Crystal record: Y9V8Fe2Ge10 (Immm)

The starting structure is that of Er9Fe10Ge10 (Immm), with the Fe on one of its sites replaced by V, and Er replaced by Y.

Method
VASP relaxed the atoms and the lattice in PBE, with PBE PAW potentials (V_pv, Fe_pv, Ge_d, Y_sv), a 520 eV cutoff, Gaussian smearing of 0.1 eV and 5×5×5 k-points along the computed cell's own vectors. The spins are collinear and spin–orbit coupling is left out, so no moment has an orbital part. An atom's moment is the part within a sphere round it, so the atoms' moments needn't add up to the cell's. In a test, a search of spin orders like the one below ended with antiparallel spins for three in four known antiferromagnets, and with parallel ones for seven in eight ferromagnets.

Computing times, on virtual CPUs of a shared Intel Xeon server
Method | k-points | Work | Runs | Total CPU time
PBE (VASP) | 5×5×5 | 1 cell of 29 atoms, relaxed | 7 | 37 h
A total includes any relaxation, mostly from another method's geometry, and further runs for band edges, spin states, other properties or references, whose cells and meshes can differ.

The PBE formation energy is against the pure elements, each relaxed by the same method, and has no fitted corrections. In a test on known compounds, such values lay typically 0.05 eV per atom from measured enthalpies, and over 0.18 in one case of ten. It doesn't show whether the crystal is stable against other compounds.

Results
Property | Method and value
Net spin moment of the 29-atom cell | PBE gives 0.41 μB
Formation energy | PBE gives −0.532 eV/atom
Volume | PBE gives 18.76 Å³ per atom

In PBE the state given has no atom with a moment of 0.1 μB or more, and no gap or one of under 0.1 eV. Its spins started with sizes of 2.5 μB on V and 3 μB on Fe. The crystal was first relaxed from a start with parallel spins, and two other patterns of signs were then tried at that geometry. The first state is the one given. The nearest other had no atom with a moment of 0.1 μB or more, with a net moment of 0.00 μB for this cell, and lay within 1 meV per atom of Fe or V of it, above or below. So small a difference leaves the true order open. The relaxation kept the symmetry of the atoms and their starting spins. Any distortions of under 0.02 Å were then averaged out.

Structure
The crystal is orthorhombic (Immm). Its 29-atom cell in JSON:
{"lattice_angstrom": [[5.669, 0.0, 0.0], [-2.8345, 6.606, 7.2624], [2.8345, -6.606, 7.2624]], "species": ["V", "V", "V", "V", "V", "V", "V", "V", "Fe", "Fe", "Ge", "Ge", "Ge", "Ge", "Ge", "Ge", "Ge", "Ge", "Ge", "Ge", "Y", "Y", "Y", "Y", "Y", "Y", "Y", "Y", "Y"], "fractional": [[0.3609, 0.7841, 0.5268], [0.1035, 0.2159, 0.4732], [0.8965, 0.4732, 0.2159], [0.6391, 0.5268, 0.7841], [0.6391, 0.2159, 0.4732], [0.8965, 0.7841, 0.5268], [0.1035, 0.5268, 0.7841], [0.3609, 0.4732, 0.2159], [0.0, 0.5891, 0.5891], [0.0, 0.4109, 0.4109], [0.2508, 0.0, 0.0], [0.7492, 0.0, 0.0], [0.2154, 0.0128, 0.582], [0.7846, 0.9872, 0.418], [0.2154, 0.418, 0.9872], [0.7846, 0.582, 0.0128], [0.5, 0.7305, 0.7305], [0.5, 0.2695, 0.2695], [0.8302, 0.3302, 0.6698], [0.1698, 0.6698, 0.3302], [0.6509, 0.0207, 0.719], [0.3491, 0.9793, 0.281], [0.6509, 0.281, 0.9793], [0.3491, 0.719, 0.0207], [0.0, 0.8162, 0.8162], [0.0, 0.1838, 0.1838], [0.2189, 0.2189, 0.7811], [0.7811, 0.7811, 0.2189], [0.5, 0.5, 0.5]]}

Spin moments in μB, in the same order of atoms:
PBE: 0.05 0.05 0.05 0.05 0.05 0.05 0.05 0.05 −0.04 −0.04 0.00 0.00 0.00 0.00 0.00 0.00 0.00 0.00 0.00 0.00 0.00 0.00 0.00 0.00 0.00 0.00 0.00 0.00 0.00